Monoclinic Sn3Si2C from first principles

This crystal was built from Ge3Si2C (Cm; itself made from Si by substitution) by replacing Ge by Sn.

How was it computed?
The geometry is from r2SCAN (VASP, 520 eV cutoff) under symmetry constraints. Values from PBEsol (GPAW) and the machine-learned potential PET-OMAD-S follow a separate relaxation.

Computing times, on virtual CPUs of a shared Intel Xeon server
Method | k-points | One run
r2SCAN (VASP) | 12×12×8 | not given
PBEsol (GPAW) | 12×12×8 | 5.7 min on 8 CPUs
MS2 (GPAW) | 12×12×8 | 29 min on 8 CPUs
PET-OMAD-S | n/a | under 1 s on 1 CPU
One run is the wall time to compute the 6-atom cell from scratch, at fixed geometry with those k-points, plus any analysis of its bands, orbitals and charges, which differs between methods.

The cell's proportions changed by 47% as it relaxed. A machine-learned potential finds that this structure, once disturbed, distorts and gains at least 18 meV per atom. The formation energy's elemental references include diamond-cubic C. Optical values are for the mean permittivity over polarisations, from direct transitions, broadened by 0.1 eV or more, and lack excitons, local fields and phonons. They have a k-mesh of their own (20×20×14), which can leave them a few per cent off. Free electrons have Gaussian fillings of 0.2 eV here, and an assumed damping of 0.1 eV. In tests on known metals, the reflectance of orange or red light was typically 5 points off, but up to 30 in coloured ones such as copper and gold. In tests on known crystals, the index and extinction at 193 nm were typically 0.1 off, and at times 0.6.

Where are the atoms?
data_Sn3Si2C
_symmetry_space_group_name_H-M 'Cm'
_symmetry_Int_Tables_number 8
_cell_length_a 15.007
_cell_length_b 3.118
_cell_length_c 5.969
_cell_angle_alpha 90
_cell_angle_beta 112.2
_cell_angle_gamma 90
loop_
_atom_site_label
_atom_site_fract_x
_atom_site_fract_y
_atom_site_fract_z
C1 0.0089 0 0.5295
Si1 0.511 0 0.702
Si2 0.6468 0 0.0669
Sn1 0.851 0 0.2406
Sn2 0.3445 0 0.7762
Sn3 0.1376 0 0.4348

What does the calculation predict?
Property | r2SCAN | PBEsol | PET-OMAD-S
Formation energy (eV/atom) | 0.452 | 0.374 | 0.366
Volume per atom (Å³) | 21.55 | 20.97 | 21.13
Reflectance at 589 nm (%) | 62.6 | 67.6 | n/a
Refractive index at 589 nm | 3.35 | 3.10 | n/a
Extinction coefficient at 193 nm | 2.10 | 2.19 | n/a
Bulk modulus (GPa) | n/a | n/a | 65

It has no band gap in r2SCAN, and the states at the Fermi level are mainly Sn p and Sn s.

What is known of its stability?
At 0 K, PET-OMAD-S finds it unstable, with imaginary vibration in a supercell of 48 atoms (down to 120i cm⁻¹). In r2SCAN it is unstable against its elements.